Relaxed structures: Mo2SSe3

Biaxial strain was applied to Mo2SSe3 in the (010) plane. Positive strain is tensile. Indices refer to the conventional cell of the ordered crystal (Imm2). On the hexagonal axes of the simpler crystal in which S and Se aren't told apart, (010) is of the type {0001}. The atoms and the rest of the lattice relaxed, so that the only stress is the imposed one.

Mo2SSe3 (Imm2), relaxed in LDA (CP2K):
{"group": "Imm2", "cell": {"a": 3.228, "b": 25.253, "c": 5.591}, "sites": [["Mo", "2a", 0, 0, 0.3271], ["Mo", "2b", 0, 0.5, 0.3402], ["Mo", "4d", 0, 0.2499, 0.6665], ["S", "4d", 0, 0.4393, 0.6673], ["Se", "4d", 0, 0.0658, 0.6663], ["Se", "4d", 0, 0.1837, 0.3322], ["Se", "4d", 0, 0.3162, 0.334]]}

Mo2SSe3 (Imm2), -1% biaxial strain in the (010) plane, relaxed in r2SCAN+D3(BJ) (VASP):
{"group": "Imm2", "cell": {"a": 3.237, "b": 25.832, "c": 5.606}, "sites": [["Mo", "2a", 0, 0, 0.3275], ["Mo", "2b", 0, 0.5, 0.3396], ["Mo", "4d", 0, 0.2499, 0.6665], ["S", "4d", 0, 0.4403, 0.6672], ["Se", "4d", 0, 0.0646, 0.6663], ["Se", "4d", 0, 0.1849, 0.3325], ["Se", "4d", 0, 0.315, 0.3339]]}

Mo2SSe3 (Imm2), -1% biaxial strain in the (010) plane, relaxed in rev-vdW-DF2 (VASP):
{"group": "Imm2", "cell": {"a": 3.235, "b": 25.884, "c": 5.601}, "sites": [["Mo", "2a", 0, 0, 0.6605], ["Mo", "2b", 0, 0.5, 0.6725], ["Mo", "4d", 0, 0.2501, 0.3334], ["S", "4d", 0, 0.0601, 0.3327], ["Se", "4d", 0, 0.1843, 0.666], ["Se", "4d", 0, 0.3158, 0.6676], ["Se", "4d", 0, 0.4347, 0.3338]]}

Mo2SSe3 (Imm2), -1% biaxial strain in the (010) plane, relaxed in LDA (CP2K):
{"group": "Imm2", "cell": {"a": 3.197, "b": 25.385, "c": 5.537}, "sites": [["Mo", "2a", 0, 0, 0.3396], ["Mo", "2b", 0, 0.5, 0.3276], ["Mo", "4d", 0, 0.2501, 0.6665], ["S", "4d", 0, 0.0607, 0.6673], ["Se", "4d", 0, 0.1836, 0.334], ["Se", "4d", 0, 0.3164, 0.3322], ["Se", "4d", 0, 0.434, 0.6664]]}

Mo2SSe3 (Imm2), +1% biaxial strain in the (010) plane, relaxed in r2SCAN+D3(BJ) (VASP):
{"group": "Imm2", "cell": {"a": 3.302, "b": 25.605, "c": 5.719}, "sites": [["Mo", "2a", 0, 0, 0.3264], ["Mo", "2b", 0, 0.5, 0.3406], ["Mo", "4d", 0, 0.2499, 0.6666], ["S", "4d", 0, 0.4405, 0.6672], ["Se", "4d", 0, 0.0642, 0.6662], ["Se", "4d", 0, 0.1853, 0.3326], ["Se", "4d", 0, 0.3147, 0.3339]]}

Mo2SSe3 (Imm2), +1% biaxial strain in the (010) plane, relaxed in rev-vdW-DF2 (VASP):
{"group": "Imm2", "cell": {"a": 3.301, "b": 25.641, "c": 5.714}, "sites": [["Mo", "2a", 0, 0, 0.6736], ["Mo", "2b", 0, 0.5, 0.6595], ["Mo", "4d", 0, 0.2499, 0.3334], ["S", "4d", 0, 0.44, 0.3328], ["Se", "4d", 0, 0.0649, 0.3339], ["Se", "4d", 0, 0.1845, 0.6675], ["Se", "4d", 0, 0.3154, 0.666]]}

Mo2SSe3 (Imm2), +1% biaxial strain in the (010) plane, relaxed in LDA (CP2K):
{"group": "Imm2", "cell": {"a": 3.262, "b": 25.124, "c": 5.648}, "sites": [["Mo", "2a", 0, 0, 0.3264], ["Mo", "2b", 0, 0.5, 0.3407], ["Mo", "4d", 0, 0.2499, 0.6665], ["S", "4d", 0, 0.4393, 0.6673], ["Se", "4d", 0, 0.0656, 0.6663], ["Se", "4d", 0, 0.1839, 0.3323], ["Se", "4d", 0, 0.3161, 0.334]]}

Mo2SSe3 (Imm2), +2% biaxial strain in the (010) plane, relaxed in r2SCAN+D3(BJ) (VASP):
{"group": "Imm2", "cell": {"a": 3.335, "b": 25.497, "c": 5.776}, "sites": [["Mo", "2a", 0, 0, 0.6589], ["Mo", "2b", 0, 0.5, 0.6742], ["Mo", "4d", 0, 0.2501, 0.3334], ["S", "4d", 0, 0.0594, 0.3328], ["Se", "4d", 0, 0.1854, 0.6661], ["Se", "4d", 0, 0.3146, 0.6674], ["Se", "4d", 0, 0.4359, 0.3338]]}

Mo2SSe3 (Imm2), +2% biaxial strain in the (010) plane, relaxed in rev-vdW-DF2 (VASP):
{"group": "Imm2", "cell": {"a": 3.333, "b": 25.527, "c": 5.771}, "sites": [["Mo", "2a", 0, 0, 0.3258], ["Mo", "2b", 0, 0.5, 0.341], ["Mo", "4d", 0, 0.2499, 0.6667], ["S", "4d", 0, 0.4401, 0.6672], ["Se", "4d", 0, 0.0648, 0.6661], ["Se", "4d", 0, 0.1847, 0.3326], ["Se", "4d", 0, 0.3153, 0.334]]}

Mo2SSe3 (Imm2), +2% biaxial strain in the (010) plane, relaxed in LDA (CP2K):
{"group": "Imm2", "cell": {"a": 3.294, "b": 25.001, "c": 5.704}, "sites": [["Mo", "2a", 0, 0, 0.3258], ["Mo", "2b", 0, 0.5, 0.3413], ["Mo", "4d", 0, 0.2499, 0.6665], ["S", "4d", 0, 0.4394, 0.6673], ["Se", "4d", 0, 0.0654, 0.6663], ["Se", "4d", 0, 0.184, 0.3323], ["Se", "4d", 0, 0.3159, 0.334]]}

Mo2SSe3 (Imm2), +2% biaxial strain in the (010) plane, other dimensions held, relaxed in r2SCAN+D3(BJ) (VASP):
{"group": "Imm2", "cell": {"a": 3.335, "b": 25.728, "c": 5.776}, "sites": [["Mo", "2a", 0, 0, 0.659], ["Mo", "2b", 0, 0.5, 0.6741], ["Mo", "4d", 0, 0.2501, 0.3334], ["S", "4d", 0, 0.0589, 0.3329], ["Se", "4d", 0, 0.186, 0.6661], ["Se", "4d", 0, 0.3141, 0.6673], ["Se", "4d", 0, 0.4364, 0.3338]]}

Mo2SSe3 (Imm2), +2% biaxial strain in the (010) plane, other dimensions held, relaxed in rev-vdW-DF2 (VASP):
{"group": "Imm2", "cell": {"a": 3.333, "b": 25.762, "c": 5.771}, "sites": [["Mo", "2a", 0, 0, 0.3259], ["Mo", "2b", 0, 0.5, 0.341], ["Mo", "4d", 0, 0.2499, 0.6667], ["S", "4d", 0, 0.4406, 0.6672], ["Se", "4d", 0, 0.0642, 0.6661], ["Se", "4d", 0, 0.1853, 0.3327], ["Se", "4d", 0, 0.3147, 0.334]]}

Mo2SSe3 (Imm2), +2% biaxial strain in the (010) plane, other dimensions held, relaxed in LDA (CP2K):
{"group": "Imm2", "cell": {"a": 3.294, "b": 25.257, "c": 5.704}, "sites": [["Mo", "2a", 0, 0, 0.3413], ["Mo", "2b", 0, 0.5, 0.326], ["Mo", "4d", 0, 0.2501, 0.6665], ["S", "4d", 0, 0.06, 0.6673], ["Se", "4d", 0, 0.1847, 0.3339], ["Se", "4d", 0, 0.3153, 0.3324], ["Se", "4d", 0, 0.4352, 0.6663]]}
